Magnetic moments of Na2NiSn3 (P63/mmc)

The starting structure is that of Na2AuSn3 (P63/mmc), with Au replaced by Ni.

Method
VASP relaxed the atoms and the lattice in PBE, with PBE PAW potentials (Na_pv, Ni_pv, Sn_d), a 520 eV cutoff, Gaussian smearing of 0.1 eV and 3×3×4 k-points along the computed cell's own vectors. The spins are collinear and spin–orbit coupling is left out, so no moment has an orbital part. An atom's moment is the part within a sphere round it, so the atoms' moments needn't add up to the cell's.

Computing times, on virtual CPUs of a shared Intel Xeon server
Method | k-points | Work | Runs | Total CPU time
PBE (VASP) | 3×3×4 | 1 cell of 24 atoms, relaxed | 5 | 4.9 h
A total includes any relaxation, mostly from another method's geometry, and further runs for band edges, spin states, other properties or references, whose cells and meshes can differ.

The PBE formation energy is against the pure elements, each relaxed by the same method, and has no fitted corrections. In a test on known compounds, such values lay typically 0.05 eV per atom from measured enthalpies, and over 0.18 in one case of ten. It doesn't show whether the crystal is stable against other compounds.

Structure
The crystal is hexagonal (P63/mmc). Its 24-atom cell in extended XYZ format, in Å:
24
Lattice="9.4079 0 0 -4.704 8.1475 0 0 0 7.6978" pbc="T T T"
Na -1.784 4.401 5.773
Na 2.92 3.746 1.924
Na 4.704 0.655 1.924
Na 0 7.492 5.773
Na 6.488 3.746 1.924
Na 1.784 4.401 5.773
Na 0 0 1.924
Na 0 0 5.773
Ni 4.704 2.716 6.967
Ni 0 5.432 0.731
Ni 0 5.432 3.118
Ni 4.704 2.716 4.58
Sn 4.704 5.231 4.267
Sn 2.178 6.689 0.418
Sn -2.178 6.689 0.418
Sn 0 2.917 3.43
Sn 2.178 6.689 3.43
Sn 0 2.917 0.418
Sn -2.178 6.689 3.43
Sn 6.882 1.458 4.267
Sn 6.882 1.458 7.279
Sn 2.526 1.458 7.279
Sn 4.704 5.231 7.279
Sn 2.526 1.458 4.267

Spin moments in μB, in the same order of atoms:
PBE: 0.00 0.00 0.00 0.00 0.00 0.00 0.00 0.00 0.00 0.00 0.00 0.00 0.00 0.00 0.00 0.00 0.00 0.00 0.00 0.00 0.00 0.00 0.00 0.00

Results
Net spin moment of the 24-atom cell: PBE gives 0.00 μB
Formation energy: PBE gives −0.148 eV/atom
Volume: PBE gives 24.59 Å³ per atom

In PBE the state given has no atom with a moment of 0.1 μB or more, and no gap or one of under 0.1 eV. Its spins started with sizes of 1.5 μB on Ni. The crystal was first relaxed from a start with parallel spins, and two other patterns of signs were then tried at that geometry. Both ended with much the same moments as the first. An order that wasn't tried may lie lower. The relaxation kept the symmetry of the atoms and their starting spins. Any distortions of under 0.02 Å were then averaged out.